Relaxed structures: TiTaC2

In TiTaC2, every Ti atom was replaced by Al or Si. Each began in the structure of TiTaC2, and the atoms and the lattice relaxed within its symmetry.

AlTaC2 (R-3m), relaxed in PBE (Quantum ESPRESSO):
{"group": "R-3m", "cell": {"a": 3.12, "c": 15.012}, "sites": [["Al", "3a", 0, 0, 0], ["C", "6c", 0, 0, 0.2512], ["Ta", "3b", 0, 0, 0.5]]}

AlTaC2 (R-3m), relaxed in r2SCAN (our DFT code):
{"group": "R-3m", "cell": {"a": 3.109, "c": 14.953}, "sites": [["Al", "3a", 0, 0, 0], ["C", "6c", 0, 0, 0.2511], ["Ta", "3b", 0, 0, 0.5]]}

SiTaC2 (R-3m), relaxed in PBE (Quantum ESPRESSO):
{"group": "R-3m", "cell": {"a": 2.995, "c": 15.28}, "sites": [["C", "6c", 0, 0, 0.2599], ["Si", "3a", 0, 0, 0], ["Ta", "3b", 0, 0, 0.5]]}

SiTaC2 (R-3m), relaxed in r2SCAN (our DFT code):
{"group": "R-3m", "cell": {"a": 2.984, "c": 15.195}, "sites": [["C", "6c", 0, 0, 0.26], ["Si", "3a", 0, 0, 0], ["Ta", "3b", 0, 0, 0.5]]}
